Relaxed structures: Al2O3

In Al2O3, one O atom in 24 was replaced by H, N or P. All runs used one cell of 40 atoms, in which the atoms and the lattice relaxed.

P substituting for O in Al2O3 (R-3c), 1 in 24, spin-polarized, relaxed in PBE:
{"group": "C2", "cell": {"a": 10.697, "b": 9.796, "c": 7.052, "beta": 95.15}, "sites": [["Al", "4c", 0.0989, 0.75, 0.8942], ["Al", "4c", 0.1024, 0.2496, 0.3926], ["Al", "4c", 0.1045, 0.7492, 0.4044], ["Al", "4c", 0.1157, 0.2425, 0.9077], ["Al", "4c", 0.1435, 0.9986, 0.5896], ["Al", "4c", 0.1443, 0.992, 0.1068], ["Al", "4c", 0.1469, 0.4989, 0.6047], ["Al", "4c", 0.1691, 0.5174, 0.1227], ["O", "2a", 0, 0.9026, 0], ["O", "2b", 0, 0.0968, 0.5], ["O", "2b", 0, 0.5955, 0.5], ["O", "4c", 0.0759, 0.8265, 0.6498], ["O", "4c", 0.0769, 0.3243, 0.6549], ["O", "4c", 0.0807, 0.6818, 0.1583], ["O", "4c", 0.0829, 0.164, 0.1548], ["O", "4c", 0.1686, 0.0743, 0.8384], ["O", "4c", 0.1722, 0.9212, 0.3483], ["O", "4c", 0.1778, 0.5804, 0.8471], ["O", "4c", 0.1787, 0.4237, 0.3563], ["O", "4c", 0.2393, 0.8456, 0.9988], ["O", "4c", 0.249, 0.1525, 0.4993], ["P", "2a", 0, 0.4196, 0]]}
